Crystal record: Au2Ga2Sb (P63/mmc)

The starting structure is a calculated one, made by putting other elements into a structure from the Materials Project or the Crystallography Open Database and relaxing it with the learned potential PET-OMat.

r2SCAN: meta-GGA DFT (our DFT code), gave the structure
PBEsol: plane-wave DFT (our DFT code), relaxed for itself
PET-OMat-S: machine-learned potential, relaxed for itself

Computing times, on virtual CPUs of a shared AMD EPYC server
Method | k-points | One run
r2SCAN (our DFT code) | 9×9×3 | 53 s on 1 CPU
r2SCAN (VASP) | 9×9×3 | not given
PBEsol (our DFT code) | 9×9×3 | 23 s on 1 CPU
MGGAC (VASP) | 9×9×3 | not given
r2SCAN+SOC (our DFT code) | 9×9×3 | 75 s on 2 CPUs
HSE06 (our DFT code) | 9×9×3 | 80 s on 8 CPUs
HISS+SOC (our DFT code) | 9×9×3 | 4.5 min on 16 CPUs
PET-OMat-S | n/a | under 1 s on 1 CPU
One run is the wall time to compute the 10-atom cell from scratch, at fixed geometry with those k-points, plus any analysis of its bands, orbitals and charges, which differs between methods.

The density of states is a broadened average over interpolated bands, and can be 20% or more from the value at the Fermi level itself.

The crystal is hexagonal (P63/mmc). Its primitive cell in fractional coordinates:
a, b, c = 4.321, 4.321, 12.965 Å; α, β, γ = 90°, 90°, 120°
Ga 0.3333 0.6667 0.5663
Ga 0.6667 0.3333 0.4337
Ga 0.6667 0.3333 0.0663
Ga 0.3333 0.6667 0.9337
Sb 0 0 0.25
Sb 0 0 0.75
Au 0.3333 0.6667 0.1342
Au 0.6667 0.3333 0.8658
Au 0.6667 0.3333 0.6342
Au 0.3333 0.6667 0.3658

Property | Method and value
Formation energy (eV/atom) | r2SCAN gives −0.135, PBEsol gives −0.172, PET-OMat-S gives −0.174
Volume per atom (Å³) | r2SCAN gives 20.97, PBEsol gives 20.61, PET-OMat-S gives 21.60
Bulk modulus (GPa) | PBEsol gives 93, PET-OMat-S gives 74
Density of states at E_F (states/eV per atom) | r2SCAN gives 0.31, PBEsol gives 0.32
Highest phonon at Γ (cm⁻¹) | PBEsol gives 166, PET-OMat-S gives 148

It has no band gap in r2SCAN. It has none in HSE06 or HISS+SOC either.

At 0 K, PBEsol finds no imaginary vibration at the zone centre.